Relaxed structures: MoIr

Films of MoIr with (110) faces were cut to different thicknesses. Each has the bulk's composition, and bare surfaces. Indices refer to the conventional cell of the ordered crystal (P4/mmm). On the cubic axes of the simpler crystal in which Mo and Ir aren't told apart, (110) is of the type {100}. The in-plane lattice was held at the bulk's, and all atoms relaxed.

MoIr (P4/mmm), relaxed in SCAN+rVV10 (VASP):
{"group": "P4/mmm", "cell": {"a": 2.725, "c": 3.862}, "sites": [["Ir", "1d", 0.5, 0.5, 0.5], ["Mo", "1a", 0, 0, 0]]}

MoIr (P4/mmm), relaxed in r2SCAN+SOC (our DFT code):
{"group": "P4/mmm", "cell": {"a": 2.75, "c": 3.901}, "sites": [["Ir", "1d", 0.5, 0.5, 0.5], ["Mo", "1a", 0, 0, 0]]}

The (110) surface of MoIr (P4/mmm), 3.9 Å film, relaxed in r2SCAN (our DFT code):
4
Lattice="3.8944 0 0 0 3.8931 0 0 0 14.9365" pbc="T T F"
Ir 1.947 0 6.6
Mo 0 1.947 6.641
Mo 0 0 8.295
Ir 1.947 1.947 8.337

The (110) surface of MoIr (P4/mmm), 3.9 Å film, relaxed in PBEsol (our DFT code):
4
Lattice="3.8782 0 0 0 3.8731 0 0 0 14.9365" pbc="T T F"
Ir 1.939 0 6.606
Mo 0 1.937 6.639
Mo 0 0 8.297
Ir 1.939 1.937 8.331

The (110) surface of MoIr (P4/mmm), 3.9 Å film, relaxed in SCAN+rVV10 (VASP):
4
Lattice="3.8616 0 0 0 3.8537 0 0 0 14.9365" pbc="T T F"
Ir 1.931 0 6.621
Mo 0 1.927 6.617
Mo 0 0 8.32
Ir 1.931 1.927 8.315

The (110) surface of MoIr (P4/mmm), 3.9 Å film, relaxed in r2SCAN+SOC (our DFT code):
4
Lattice="3.9013 0 0 0 3.8894 0 0 0 14.9365" pbc="T T F"
Ir 1.951 0 6.603
Mo 0 1.945 6.64
Mo 0 0 8.297
Ir 1.951 1.945 8.333

The (110) surface of MoIr (P4/mmm), 3.9 Å film, relaxed in LDA (SIESTA):
4
Lattice="3.8561 0 0 0 3.855 0 0 0 14.9365" pbc="T T F"
Ir 1.928 0 6.608
Mo 0 1.928 6.637
Mo 0 0 8.3
Ir 1.928 1.928 8.329

The (110) surface of MoIr (P4/mmm), 5.8 Å film, relaxed in r2SCAN (our DFT code):
6
Lattice="3.8944 0 0 0 3.8931 0 0 0 16.8731" pbc="T T F"
Mo 0 1.947 6.532
Ir 1.947 0 6.596
Mo 0 0 8.437
Ir 1.947 1.947 8.437
Ir 1.947 0 10.278
Mo 0 1.947 10.341

The (110) surface of MoIr (P4/mmm), 5.8 Å film, relaxed in PBEsol (our DFT code):
6
Lattice="3.8782 0 0 0 3.8731 0 0 0 16.8731" pbc="T T F"
Mo 0 1.937 6.535
Ir 1.939 0 6.605
Mo 0 0 8.437
Ir 1.939 1.937 8.437
Ir 1.939 0 10.268
Mo 0 1.937 10.338

The (110) surface of MoIr (P4/mmm), 5.8 Å film, relaxed in SCAN+rVV10 (VASP):
6
Lattice="3.8616 0 0 0 3.8537 0 0 0 16.8731" pbc="T T F"
Mo 0 1.927 6.531
Ir 1.931 0 6.62
Mo 0 0 8.437
Ir 1.931 1.927 8.437
Ir 1.931 0 10.253
Mo 0 1.927 10.342

The (110) surface of MoIr (P4/mmm), 5.8 Å film, relaxed in r2SCAN+SOC (our DFT code):
6
Lattice="3.9013 0 0 0 3.8894 0 0 0 16.8731" pbc="T T F"
Mo 0 1.945 6.534
Ir 1.951 0 6.594
Mo 0 0 8.437
Ir 1.951 1.945 8.437
Ir 1.951 0 10.279
Mo 0 1.945 10.339

The (110) surface of MoIr (P4/mmm), 5.8 Å film, relaxed in LDA (SIESTA):
6
Lattice="3.8561 0 0 0 3.855 0 0 0 16.8731" pbc="T T F"
Mo 0 1.928 6.539
Ir 1.928 0 6.615
Mo 0 0 8.437
Ir 1.928 1.928 8.437
Ir 1.928 0 10.258
Mo 0 1.928 10.334

The (110) surface of MoIr (P4/mmm), 7.7 Å film, relaxed in r2SCAN (our DFT code):
8
Lattice="3.8944 0 0 0 3.8931 0 0 0 18.8096" pbc="T T F"
Ir 1.947 0 6.587
Mo 0 1.947 6.588
Mo 0 0 8.347
Ir 1.947 1.947 8.43
Ir 1.947 0 10.38
Mo 0 1.947 10.463
Mo 0 0 12.221
Ir 1.947 1.947 12.222

The (110) surface of MoIr (P4/mmm), 7.7 Å film, relaxed in PBEsol (our DFT code):
8
Lattice="3.8782 0 0 0 3.8731 0 0 0 18.8096" pbc="T T F"
Ir 1.939 0 6.602
Mo 0 1.937 6.597
Mo 0 0 8.361
Ir 1.939 1.937 8.435
Ir 1.939 0 10.375
Mo 0 1.937 10.449
Mo 0 0 12.212
Ir 1.939 1.937 12.207

The (110) surface of MoIr (P4/mmm), 7.7 Å film, relaxed in SCAN+rVV10 (VASP):
8
Lattice="3.8616 0 0 0 3.8537 0 0 0 18.8096" pbc="T T F"
Ir 1.931 0 6.623
Mo 0 1.927 6.599
Mo 0 0 8.37
Ir 1.931 1.927 8.443
Ir 1.931 0 10.367
Mo 0 1.927 10.44
Mo 0 0 12.211
Ir 1.931 1.927 12.187

The (110) surface of MoIr (P4/mmm), 7.7 Å film, relaxed in r2SCAN+SOC (our DFT code):
8
Lattice="3.9013 0 0 0 3.8894 0 0 0 18.8096" pbc="T T F"
Ir 1.951 0 6.588
Mo 0 1.945 6.585
Mo 0 0 8.347
Ir 1.951 1.945 8.429
Ir 1.951 0 10.38
Mo 0 1.945 10.462
Mo 0 0 12.225
Ir 1.951 1.945 12.221

The (110) surface of MoIr (P4/mmm), 7.7 Å film, relaxed in LDA (SIESTA):
8
Lattice="3.8561 0 0 0 3.855 0 0 0 18.8096" pbc="T T F"
Ir 1.928 0 6.615
Mo 0 1.928 6.602
Mo 0 0 8.368
Ir 1.928 1.928 8.444
Ir 1.928 0 10.366
Mo 0 1.928 10.441
Mo 0 0 12.208
Ir 1.928 1.928 12.195

The (110) surface of MoIr (P4/mmm), 9.7 Å film, relaxed in SCAN+rVV10 (VASP):
10
Lattice="3.8616 0 0 0 3.8537 0 0 0 20.7462" pbc="T T F"
Ir 1.931 0 6.621
Mo 0 1.927 6.558
Mo 0 0 8.391
Ir 1.931 1.927 8.448
Ir 1.931 0 10.373
Mo 0 1.927 10.373
Ir 1.931 1.927 12.298
Mo 0 0 12.355
Ir 1.931 0 14.125
Mo 0 1.927 14.188

The (110) surface of MoIr (P4/mmm), 9.7 Å film, relaxed in r2SCAN+SOC (our DFT code):
10
Lattice="3.9013 0 0 0 3.8894 0 0 0 20.7462" pbc="T T F"
Ir 1.951 0 6.584
Mo 0 1.945 6.571
Mo 0 0 8.37
Ir 1.951 1.945 8.434
Ir 1.951 0 10.373
Mo 0 1.945 10.373
Ir 1.951 1.945 12.312
Mo 0 0 12.376
Ir 1.951 0 14.163
Mo 0 1.945 14.175

The (110) surface of MoIr (P4/mmm), 9.7 Å film, relaxed in LDA (SIESTA):
10
Lattice="3.8561 0 0 0 3.855 0 0 0 20.7462" pbc="T T F"
Ir 1.928 0 6.621
Mo 0 1.928 6.591
Mo 0 0 8.391
Ir 1.928 1.928 8.46
Ir 1.928 0 10.373
Mo 0 1.928 10.373
Ir 1.928 1.928 12.286
Mo 0 0 12.355
Ir 1.928 0 14.125
Mo 0 1.928 14.155
